Relaxed structures: MnFe3

Films of MnFe3 with (110) faces were cut to different thicknesses. Each has the bulk's composition, and bare surfaces. The in-plane lattice was held at the bulk's, and all atoms relaxed.

The (110) surface of MnFe3 (P4/mmm), 3.9 Å film, spin-polarized, relaxed in PBEsol (VASP):
8
Lattice="5.6184 0 0 0 3.912 0 0 0 14.956" pbc="T T F"
Mn 2.809 0 5.697
Fe 0 0 6.37
Fe 1.523 1.956 6.784
Fe 4.095 1.956 6.784
Fe 1.523 0 8.172
Fe 4.095 0 8.172
Fe 0 1.956 8.586
Mn 2.809 1.956 9.259
